Relaxed structures: Sr4Ag3Sn

Biaxial strain was applied to Sr4Ag3Sn in the (001) plane. Positive strain is tensile. Indices refer to the conventional cell of the ordered crystal (Pmm2). The atoms and the rest of the lattice relaxed, so that the only stress is the imposed one.

Sr4Ag3Sn (Pmm2), relaxed in r2SCAN (VASP):
{"group": "Pmm2", "cell": {"a": 4.523, "b": 4.834, "c": 11.97}, "sites": [["Ag", "1a", 0, 0, 0.7051], ["Ag", "1b", 0, 0.5, 0.5745], ["Ag", "1c", 0.5, 0, 0.2094], ["Sn", "1d", 0.5, 0.5, 0.0683], ["Sr", "1a", 0, 0, 0.0009], ["Sr", "1b", 0, 0.5, 0.282], ["Sr", "1c", 0.5, 0, 0.4997], ["Sr", "1d", 0.5, 0.5, 0.7803]]}

Sr4Ag3Sn (Pmm2), +1% biaxial strain in the (001) plane, relaxed in r2SCAN (VASP):
{"group": "Pmm2", "cell": {"a": 4.568, "b": 4.882, "c": 11.864}, "sites": [["Ag", "1a", 0, 0, 0.7042], ["Ag", "1b", 0, 0.5, 0.5749], ["Ag", "1c", 0.5, 0, 0.209], ["Sn", "1d", 0.5, 0.5, 0.069], ["Sr", "1a", 0, 0, 0.0015], ["Sr", "1b", 0, 0.5, 0.2824], ["Sr", "1c", 0.5, 0, 0.4996], ["Sr", "1d", 0.5, 0.5, 0.7797]]}

Sr4Ag3Sn (Pmm2), +1% biaxial strain in the (001) plane, relaxed in PBEsol (VASP):
{"group": "Pmm2", "cell": {"a": 4.487, "b": 4.817, "c": 11.71}, "sites": [["Ag", "1a", 0, 0, 0.7044], ["Ag", "1b", 0, 0.5, 0.5743], ["Ag", "1c", 0.5, 0, 0.2081], ["Sn", "1d", 0.5, 0.5, 0.0704], ["Sr", "1a", 0, 0, 0.9996], ["Sr", "1b", 0, 0.5, 0.2846], ["Sr", "1c", 0.5, 0, 0.4995], ["Sr", "1d", 0.5, 0.5, 0.7792]]}

Sr4Ag3Sn (Pmm2), +2% biaxial strain in the (001) plane, relaxed in r2SCAN (VASP):
{"group": "Pmm2", "cell": {"a": 4.613, "b": 4.93, "c": 11.759}, "sites": [["Ag", "1a", 0, 0, 0.7032], ["Ag", "1b", 0, 0.5, 0.5754], ["Ag", "1c", 0.5, 0, 0.2085], ["Sn", "1d", 0.5, 0.5, 0.0697], ["Sr", "1a", 0, 0, 0.002], ["Sr", "1b", 0, 0.5, 0.2828], ["Sr", "1c", 0.5, 0, 0.4994], ["Sr", "1d", 0.5, 0.5, 0.7791]]}

Sr4Ag3Sn (Pmm2), +2% biaxial strain in the (001) plane, relaxed in PBEsol (VASP):
{"group": "Pmm2", "cell": {"a": 4.531, "b": 4.865, "c": 11.612}, "sites": [["Ag", "1a", 0, 0, 0.7035], ["Ag", "1b", 0, 0.5, 0.5749], ["Ag", "1c", 0.5, 0, 0.2076], ["Sn", "1d", 0.5, 0.5, 0.0711], ["Sr", "1a", 0, 0, 0.0002], ["Sr", "1b", 0, 0.5, 0.2849], ["Sr", "1c", 0.5, 0, 0.4994], ["Sr", "1d", 0.5, 0.5, 0.7786]]}

Sr4Ag3Sn (Pmm2), +3% biaxial strain in the (001) plane, relaxed in r2SCAN (VASP):
{"group": "Pmm2", "cell": {"a": 4.658, "b": 4.978, "c": 11.651}, "sites": [["Ag", "1a", 0, 0, 0.7022], ["Ag", "1b", 0, 0.5, 0.5761], ["Ag", "1c", 0.5, 0, 0.2078], ["Sn", "1d", 0.5, 0.5, 0.0706], ["Sr", "1a", 0, 0, 0.0026], ["Sr", "1b", 0, 0.5, 0.283], ["Sr", "1c", 0.5, 0, 0.4992], ["Sr", "1d", 0.5, 0.5, 0.7787]]}

Sr4Ag3Sn (Pmm2), +3% biaxial strain in the (001) plane, relaxed in PBEsol (VASP):
{"group": "Pmm2", "cell": {"a": 4.576, "b": 4.913, "c": 11.515}, "sites": [["Ag", "1a", 0, 0, 0.7025], ["Ag", "1b", 0, 0.5, 0.5756], ["Ag", "1c", 0.5, 0, 0.207], ["Sn", "1d", 0.5, 0.5, 0.0719], ["Sr", "1a", 0, 0, 0.0007], ["Sr", "1b", 0, 0.5, 0.2851], ["Sr", "1c", 0.5, 0, 0.4993], ["Sr", "1d", 0.5, 0.5, 0.7782]]}

Sr4Ag3Sn (Pmm2), +3% biaxial strain in the (001) plane, other dimensions held, relaxed in r2SCAN (VASP):
{"group": "Pmm2", "cell": {"a": 4.658, "b": 4.978, "c": 11.97}, "sites": [["Ag", "1a", 0, 0, 0.702], ["Ag", "1b", 0, 0.5, 0.577], ["Ag", "1c", 0.5, 0, 0.2071], ["Sn", "1d", 0.5, 0.5, 0.0698], ["Sr", "1a", 0, 0, 0.0036], ["Sr", "1b", 0, 0.5, 0.281], ["Sr", "1c", 0.5, 0, 0.5003], ["Sr", "1d", 0.5, 0.5, 0.7794]]}

Sr4Ag3Sn (Pmm2), +3% biaxial strain in the (001) plane, other dimensions held, relaxed in PBEsol (VASP):
{"group": "Pmm2", "cell": {"a": 4.576, "b": 4.913, "c": 11.815}, "sites": [["Ag", "1a", 0, 0, 0.7022], ["Ag", "1b", 0, 0.5, 0.5765], ["Ag", "1c", 0.5, 0, 0.206], ["Sn", "1d", 0.5, 0.5, 0.0715], ["Sr", "1a", 0, 0, 0.0016], ["Sr", "1b", 0, 0.5, 0.2834], ["Sr", "1c", 0.5, 0, 0.5003], ["Sr", "1d", 0.5, 0.5, 0.7787]]}
